Crystal record: NaLiFe2O4 (P2/m)

This crystal was derived from NaLiCo2O4 (P2/m; itself made from LiCoO2 by substitution) by replacing Co by Fe.

How was it computed?
The geometry is from PBE (VASP, 520 eV cutoff) under symmetry constraints. Values from the machine-learned potential MACE-MPA-0 follow a separate relaxation.

Computing times, on virtual CPUs of a shared server
Method | k-points | One run
PBE (VASP) | 8×13×7 | 3.2 min on 12 CPUs
MACE-MPA-0 | n/a | under 1 s on 1 CPU
One run is the wall time to compute the 8-atom cell from scratch, at fixed geometry with those k-points, plus any analysis of its bands, orbitals and charges, which differs between methods.

The density of states is a broadened average over interpolated bands, and can be 20% or more from the value at the Fermi level itself. PBE often misses the gap of magnetic compounds like this one. The spins were started parallel, and another order may lie lower.

Where are the atoms?
The crystal is monoclinic (P2/m). Its primitive cell in POSCAR format:
NaLiFe2O4
1.0
5.0897 0 -0.0004
0 2.9572 0
-1.697 0 5.083
Li O Na Fe
1 4 1 2
Direct
0 0 0
0.2127 0 0.7058
0.7873 0 0.2942
0.761 0.5 0.7202
0.239 0.5 0.2798
0.5 0.5 0
0.5 0 0.5
0 0.5 0.5

What does the calculation predict?
Property | PBE | MACE-MPA-0
Formation energy (eV/atom) | −1.461 | n/a
Spin moment per atom (μB) | 0.75 | n/a
Volume per atom (Å³) | 9.56 | 10.56
Bulk modulus (GPa) | n/a | 125
Density of states at E_F (states/eV per atom) | 0.54 | n/a

It has no band gap in PBE, and the states at the Fermi level are mainly Fe d.

What is known of its stability?
At 0 K, MACE-MPA-0 finds no imaginary vibration in a supercell of 32 atoms.